Relaxed structures: Hf3Nb3C4

Hydrostatic pressure was applied to Hf3Nb3C4. The atoms and the lattice relaxed at each pressure.

Hf3Nb3C4 (P3m1), at 2.5 GPa, relaxed in r2SCAN (VASP):
{"group": "P3m1", "cell": {"a": 3.217, "c": 15.686}, "sites": [["C", "1a", 0, 0, 0.5769], ["C", "1a", 0, 0, 0.9184], ["C", "1c", "2/3", "1/3", 0.0957], ["C", "1c", "2/3", "1/3", 0.4084], ["Hf", "1b", "1/3", "2/3", 0.0062], ["Hf", "1c", "2/3", "1/3", 0.6514], ["Hf", "1c", "2/3", "1/3", 0.8436], ["Nb", "1a", 0, 0, 0.1657], ["Nb", "1a", 0, 0, 0.3406], ["Nb", "1b", "1/3", "2/3", 0.4931]]}

Hf3Nb3C4 (P3m1), at 2.5 GPa, relaxed in PBEsol (GPAW):
{"group": "P3m1", "cell": {"a": 3.188, "c": 15.638}, "sites": [["C", "1a", 0, 0, 0.5755], ["C", "1a", 0, 0, 0.9185], ["C", "1c", "2/3", "1/3", 0.0963], ["C", "1c", "2/3", "1/3", 0.4091], ["Hf", "1b", "1/3", "2/3", 0.0064], ["Hf", "1c", "2/3", "1/3", 0.6521], ["Hf", "1c", "2/3", "1/3", 0.8425], ["Nb", "1a", 0, 0, 0.166], ["Nb", "1a", 0, 0, 0.3406], ["Nb", "1b", "1/3", "2/3", 0.4931]]}

Hf3Nb3C4 (P3m1), at 5 GPa, relaxed in r2SCAN (VASP):
{"group": "P3m1", "cell": {"a": 3.202, "c": 15.624}, "sites": [["C", "1a", 0, 0, 0.5774], ["C", "1a", 0, 0, 0.9179], ["C", "1c", "2/3", "1/3", 0.0954], ["C", "1c", "2/3", "1/3", 0.4088], ["Hf", "1b", "1/3", "2/3", 0.0058], ["Hf", "1c", "2/3", "1/3", 0.6524], ["Hf", "1c", "2/3", "1/3", 0.8426], ["Nb", "1a", 0, 0, 0.1659], ["Nb", "1a", 0, 0, 0.3402], ["Nb", "1b", "1/3", "2/3", 0.4935]]}

Hf3Nb3C4 (P3m1), at 5 GPa, relaxed in PBEsol (GPAW):
{"group": "P3m1", "cell": {"a": 3.173, "c": 15.581}, "sites": [["C", "1a", 0, 0, 0.5759], ["C", "1a", 0, 0, 0.918], ["C", "1c", "2/3", "1/3", 0.0961], ["C", "1c", "2/3", "1/3", 0.4093], ["Hf", "1b", "1/3", "2/3", 0.006], ["Hf", "1c", "2/3", "1/3", 0.6531], ["Hf", "1c", "2/3", "1/3", 0.8415], ["Nb", "1a", 0, 0, 0.1663], ["Nb", "1a", 0, 0, 0.3402], ["Nb", "1b", "1/3", "2/3", 0.4934]]}

Hf3Nb3C4 (P3m1), at 7.5 GPa, relaxed in r2SCAN (VASP):
{"group": "P3m1", "cell": {"a": 3.188, "c": 15.565}, "sites": [["C", "1a", 0, 0, 0.5778], ["C", "1a", 0, 0, 0.9176], ["C", "1c", "2/3", "1/3", 0.0952], ["C", "1c", "2/3", "1/3", 0.409], ["Hf", "1b", "1/3", "2/3", 0.0054], ["Hf", "1c", "2/3", "1/3", 0.6534], ["Hf", "1c", "2/3", "1/3", 0.8418], ["Nb", "1a", 0, 0, 0.1661], ["Nb", "1a", 0, 0, 0.3399], ["Nb", "1b", "1/3", "2/3", 0.4938]]}

Hf3Nb3C4 (P3m1), at 7.5 GPa, relaxed in PBEsol (GPAW):
{"group": "P3m1", "cell": {"a": 3.159, "c": 15.529}, "sites": [["C", "1a", 0, 0, 0.5763], ["C", "1a", 0, 0, 0.9176], ["C", "1c", "2/3", "1/3", 0.0959], ["C", "1c", "2/3", "1/3", 0.4095], ["Hf", "1b", "1/3", "2/3", 0.0057], ["Hf", "1c", "2/3", "1/3", 0.6539], ["Hf", "1c", "2/3", "1/3", 0.8407], ["Nb", "1a", 0, 0, 0.1666], ["Nb", "1a", 0, 0, 0.3399], ["Nb", "1b", "1/3", "2/3", 0.4937]]}
